Monoclinic Ti2VMoN4 from first principles

The starting structure is that of TiN (Fm-3m), with 1/4 of the Ti replaced by V and 1/4 of the Ti replaced by Mo in one ordered arrangement.

PBE: plane-wave DFT (VASP), gave the structure
PET-MAD-S 1.6: machine-learned potential, relaxed for itself

Computing times, on virtual CPUs of a shared server
Method | k-points | One run
PBE (VASP) | 13×13×7 | 3.2 min on 8 CPUs
PET-MAD-S 1.6 | n/a | under 1 s on 1 CPU
One run is the wall time to compute the 8-atom cell from scratch, at fixed geometry with those k-points, plus any analysis of its bands, orbitals and charges, which differs between methods.

The density of states is a broadened average over interpolated bands, and can be 20% or more from the value at the Fermi level itself. The k-mesh alone can make changes of about 3% in the density of states, so its trend here is hardly resolved.

data_Ti2VMoN4
_symmetry_space_group_name_H-M 'Cm'
_symmetry_Int_Tables_number 8
_cell_length_a 9.976
_cell_length_b 2.963
_cell_length_c 5.282
_cell_angle_alpha 90
_cell_angle_beta 101.12
_cell_angle_gamma 90
loop_
_atom_site_label
_atom_site_fract_x
_atom_site_fract_y
_atom_site_fract_z
N1 0.8819 0 0.617
N2 0.3741 0 0.1341
N3 0.6171 0 0.8841
N4 0.1221 0 0.3583
Ti1 0.9867 0 0.9856
Ti2 0.7559 0 0.2714
V1 0.5228 0 0.5049
Mo1 0.2394 0 0.7445

At 0 K, PET-MAD-S 1.6 finds it unstable, with imaginary vibration in a supercell of 64 atoms (down to 212i cm⁻¹).

Property | PBE | PET-MAD-S 1.6
Formation energy (eV/atom) | −1.186 | −1.388
Volume per atom (Å³) | 9.58 | 9.45
Bulk modulus (GPa) | n/a | 285
Density of states at E_F (states/eV per atom) | 0.48 | n/a

It has no band gap in PBE, and the states at the Fermi level are mainly V d and Ti d. The tight-binding model GFN1-xTB disagrees on the volume per atom, giving 8.49 Å³.